Relaxed structures: NbRhP

In NbRhP, a fraction x of the P atoms was replaced by As. Every composition used one cell of 12 atoms with 4 of these sites, and the atoms and the lattice relaxed.

NbRhP (Pnma), relaxed in r2SCAN (our DFT code):
{"group": "Pnma", "cell": {"a": 6.348, "b": 3.748, "c": 7.151}, "sites": [["Nb", "4c", 0.0306, 0.25, 0.8332], ["P", "4c", 0.2352, 0.75, 0.6256], ["Rh", "4c", 0.1479, 0.25, 0.4388]]}

NbRhP (Pnma), relaxed in PBEsol (our DFT code):
{"group": "Pnma", "cell": {"a": 6.264, "b": 3.746, "c": 7.123}, "sites": [["Nb", "4c", 0.0305, 0.25, 0.8308], ["P", "4c", 0.2374, 0.75, 0.6244], ["Rh", "4c", 0.1468, 0.25, 0.4385]]}

NbRhP (Pnma), relaxed in BEEF-vdW (VASP):
{"group": "Pnma", "cell": {"a": 6.338, "b": 3.777, "c": 7.21}, "sites": [["Nb", "4c", 0.0307, 0.25, 0.8313], ["P", "4c", 0.2383, 0.75, 0.6251], ["Rh", "4c", 0.1476, 0.25, 0.4385]]}

NbRhP (Pnma), relaxed in HSE06 (our DFT code):
{"group": "Pnma", "cell": {"a": 6.341, "b": 3.717, "c": 7.104}, "sites": [["Nb", "4c", 0.0307, 0.25, 0.8335], ["P", "4c", 0.235, 0.75, 0.6262], ["Rh", "4c", 0.1487, 0.25, 0.4402]]}

Nb4Rh4AsP3 (Pm), relaxed in PBEsol (our DFT code):
{"group": "Pm", "cell": {"a": 6.295, "b": 3.776, "c": 7.186, "beta": 90.01}, "sites": [["As", "1b", 0.7626, 0.5, 0.6276], ["Nb", "1a", 0.4637, 0, 0.6715], ["Nb", "1a", 0.9723, 0, 0.8344], ["Nb", "1b", 0.0328, 0.5, 0.1671], ["Nb", "1b", 0.5256, 0.5, 0.3276], ["P", "1a", 0.2364, 0, 0.3757], ["P", "1a", 0.739, 0, 0.1218], ["P", "1b", 0.2633, 0.5, 0.8752], ["Rh", "1a", 0.3521, 0, 0.063], ["Rh", "1a", 0.8565, 0, 0.4258], ["Rh", "1b", 0.153, 0.5, 0.5605], ["Rh", "1b", 0.6427, 0.5, 0.9499]]}

Nb4Rh4AsP3 (Pm), relaxed in BEEF-vdW (VASP):
{"group": "Pm", "cell": {"a": 6.373, "b": 3.808, "c": 7.281, "beta": 90.06}, "sites": [["As", "1a", 0.762, 0, 0.3716], ["Nb", "1a", 0.0335, 0, 0.8338], ["Nb", "1a", 0.5252, 0, 0.6721], ["Nb", "1b", 0.4624, 0.5, 0.3286], ["Nb", "1b", 0.9727, 0.5, 0.1642], ["P", "1a", 0.2628, 0, 0.1257], ["P", "1b", 0.2371, 0.5, 0.625], ["P", "1b", 0.7402, 0.5, 0.8778], ["Rh", "1a", 0.1534, 0, 0.4397], ["Rh", "1a", 0.6435, 0, 0.0494], ["Rh", "1b", 0.3515, 0.5, 0.9369], ["Rh", "1b", 0.8557, 0.5, 0.5752]]}

Nb2Rh2AsP (P21/m), relaxed in PBEsol (our DFT code):
{"group": "P2_1/m", "cell": {"a": 6.322, "b": 3.805, "c": 7.251, "beta": 90.04}, "sites": [["As", "2e", 0.2344, 0.75, 0.6277], ["Nb", "2e", 0.0302, 0.25, 0.8361], ["Nb", "2e", 0.4698, 0.75, 0.3259], ["P", "2e", 0.2622, 0.25, 0.121], ["Rh", "2e", 0.1543, 0.25, 0.4252], ["Rh", "2e", 0.3562, 0.75, 0.9488]]}

Nb2Rh2AsP (P21/m), relaxed in BEEF-vdW (VASP):
{"group": "P2_1/m", "cell": {"a": 6.403, "b": 3.84, "c": 7.356, "beta": 90.13}, "sites": [["As", "2e", 0.235, 0.75, 0.6284], ["Nb", "2e", 0.0302, 0.25, 0.838], ["Nb", "2e", 0.4692, 0.75, 0.3256], ["P", "2e", 0.2615, 0.25, 0.1215], ["Rh", "2e", 0.1549, 0.25, 0.4242], ["Rh", "2e", 0.3555, 0.75, 0.9492]]}

Nb2Rh2AsP (P21/m), relaxed in HSE06 (our DFT code):
{"group": "P2_1/m", "cell": {"a": 6.396, "b": 3.77, "c": 7.26, "beta": 90.07}, "sites": [["As", "2e", 0.2271, 0.75, 0.6296], ["Nb", "2e", 0.0312, 0.25, 0.8389], ["Nb", "2e", 0.4736, 0.75, 0.3324], ["P", "2e", 0.2647, 0.25, 0.1209], ["Rh", "2e", 0.1598, 0.25, 0.4209], ["Rh", "2e", 0.3566, 0.75, 0.951]]}

Nb4Rh4As3P (Pm), relaxed in PBEsol (our DFT code):
{"group": "Pm", "cell": {"a": 6.338, "b": 3.852, "c": 7.288, "beta": 90.0}, "sites": [["As", "1a", 0.7623, 0, 0.3749], ["As", "1b", 0.2375, 0.5, 0.6275], ["As", "1b", 0.7392, 0.5, 0.8754], ["Nb", "1a", 0.0353, 0, 0.834], ["Nb", "1a", 0.5288, 0, 0.6728], ["Nb", "1b", 0.4676, 0.5, 0.3261], ["Nb", "1b", 0.9734, 0.5, 0.1702], ["P", "1a", 0.2607, 0, 0.1208], ["Rh", "1a", 0.1546, 0, 0.4249], ["Rh", "1a", 0.6376, 0, 0.0619], ["Rh", "1b", 0.3489, 0.5, 0.9511], ["Rh", "1b", 0.8542, 0.5, 0.5604]]}

Nb4Rh4As3P (Pm), relaxed in BEEF-vdW (VASP):
{"group": "Pm", "cell": {"a": 6.423, "b": 3.892, "c": 7.396, "beta": 90.03}, "sites": [["As", "1a", 0.7623, 0, 0.3741], ["As", "1b", 0.2371, 0.5, 0.6288], ["As", "1b", 0.7396, 0.5, 0.8749], ["Nb", "1a", 0.0362, 0, 0.8355], ["Nb", "1a", 0.5286, 0, 0.6716], ["Nb", "1b", 0.4671, 0.5, 0.3267], ["Nb", "1b", 0.9737, 0.5, 0.1691], ["P", "1a", 0.26, 0, 0.1209], ["Rh", "1a", 0.1561, 0, 0.4234], ["Rh", "1a", 0.6377, 0, 0.0621], ["Rh", "1b", 0.3485, 0.5, 0.952], ["Rh", "1b", 0.8531, 0.5, 0.5608]]}

NbRhAs (Pnma), relaxed in PBEsol (our DFT code):
{"group": "Pnma", "cell": {"a": 6.335, "b": 3.905, "c": 7.327}, "sites": [["As", "4c", 0.2409, 0.75, 0.6237], ["Nb", "4c", 0.0311, 0.25, 0.826], ["Rh", "4c", 0.1474, 0.25, 0.4397]]}

NbRhAs (Pnma), relaxed in BEEF-vdW (VASP):
{"group": "Pnma", "cell": {"a": 6.418, "b": 3.953, "c": 7.437}, "sites": [["As", "4c", 0.2414, 0.75, 0.6243], ["Nb", "4c", 0.0315, 0.25, 0.8266], ["Rh", "4c", 0.1482, 0.25, 0.4396]]}

NbRhAs (Pnma), relaxed in HSE06 (our DFT code):
{"group": "Pnma", "cell": {"a": 6.451, "b": 3.854, "c": 7.312}, "sites": [["As", "4c", 0.2345, 0.75, 0.6273], ["Nb", "4c", 0.0306, 0.25, 0.8332], ["Rh", "4c", 0.1494, 0.25, 0.4405]]}
